Cubic PdCu4Bi from first principles

This crystal was built from PdCu4Sb (F-43m) by replacing Sb by Bi.

r2SCAN: meta-GGA DFT (our DFT code), gave the structure
HSE06: hybrid DFT (our DFT code), relaxed for itself
PBEsol: plane-wave DFT (our DFT code), relaxed for itself
PET-OMAD-S: machine-learned potential, relaxed for itself

Computing times, on virtual CPUs of a shared AMD EPYC server
Method | k-points | One run
r2SCAN (our DFT code) | 9×9×9 | 35 s on 1 CPU
r2SCAN (VASP) | 9×9×9 | not given
PBEsol (our DFT code) | 9×9×9 | 18 s on 1 CPU
SCAN (VASP) | 9×9×9 | not given
r2SCAN-L (VASP) | 9×9×9 | not given
HSE06 (our DFT code) | 7×7×7 | 42 s on 4 CPUs
PET-OMAD-S | n/a | under 1 s on 1 CPU
One run is the wall time to compute the 6-atom cell from scratch, at fixed geometry with those k-points, plus any analysis of its bands, orbitals and charges, which differs between methods.

HSE06 tends to make a metal's bands too wide and its moments too large, so a GGA is often nearer to measurement. The density of states is a broadened average over interpolated bands, and can be 20% or more from the value at the Fermi level itself.

Property | Method and value
Formation energy (eV/atom) | r2SCAN gives 0.050, HSE06 gives −0.058, PBEsol gives 0.020, PET-OMAD-S gives 0.002
Volume per atom (Å³) | r2SCAN gives 14.45, HSE06 gives 14.77, PBEsol gives 14.20, PET-OMAD-S gives 14.17
Bulk modulus (GPa) | HSE06 gives 113, PBEsol gives 136, PET-OMAD-S gives 128
Density of states at E_F (states/eV per atom) | r2SCAN gives 0.38, HSE06 gives 0.34, PBEsol gives 0.40
Shear modulus (GPa) | PBEsol gives 30, PET-OMAD-S gives 34
Debye temperature from elasticity (K) | PBEsol gives 229, PET-OMAD-S gives 242
Highest phonon at Γ (cm⁻¹) | r2SCAN gives 293, HSE06 gives 282, PBEsol gives 303, PET-OMAD-S gives 296

It has no band gap in r2SCAN. It has none in HSE06 either.

At 0 K, r2SCAN finds no imaginary vibration at the zone centre. In r2SCAN it is unstable against its elements.

{"space_group": "F-43m (No. 216)", "abc_angstrom": [7.026, 7.026, 7.026], "angles": [90, 90, 90], "sites": [["Cu", "16e", 0.126, 0.126, 0.626], ["Pd", "4a", 0, 0, 0], ["Bi", "4c", 0.25, 0.25, 0.25]]}